Relaxed structures: MnFeNi2

Shear strain was applied to MnFeNi2 between [010] and [001]. The strain is the decrease of the right angle between them, in hundredths of a radian. Indices refer to the conventional cell of the ordered crystal (Pmmm). On the tetragonal axes of the simpler crystal in which Mn and Fe aren't told apart, [001] is of the type <100> and [010] is of the type <001>. Only the atoms relaxed in the strained cells.

MnFeNi2 (Pmmm), +1.2% shear strain between [010] and [001], spin-polarized, not the ground state, relaxed in PBEsol (VASP):
{"group": "P2/m", "cell": {"a": 3.55, "b": 2.442, "c": 4.9, "beta": 90.69}, "sites": [["Fe", "1a", 0, 0, 0], ["Mn", "1c", 0, 0, 0.5], ["Ni", "2n", 0.4998, 0.5, 0.7495]]}

MnFeNi2 (Pmmm), +2.4% shear strain between [010] and [001], spin-polarized, not the ground state, relaxed in PBEsol (VASP):
{"group": "P2/m", "cell": {"a": 3.55, "b": 2.442, "c": 4.9, "beta": 91.38}, "sites": [["Fe", "1a", 0, 0, 0], ["Mn", "1c", 0, 0, 0.5], ["Ni", "2n", 0.4997, 0.5, 0.7495]]}

MnFeNi2 (Pmmm), +3.6% shear strain between [010] and [001], spin-polarized, not the ground state, relaxed in PBEsol (VASP):
{"group": "P2/m", "cell": {"a": 3.551, "b": 2.442, "c": 4.901, "beta": 92.06}, "sites": [["Fe", "1a", 0, 0, 0], ["Mn", "1c", 0, 0, 0.5], ["Ni", "2n", 0.4995, 0.5, 0.7495]]}
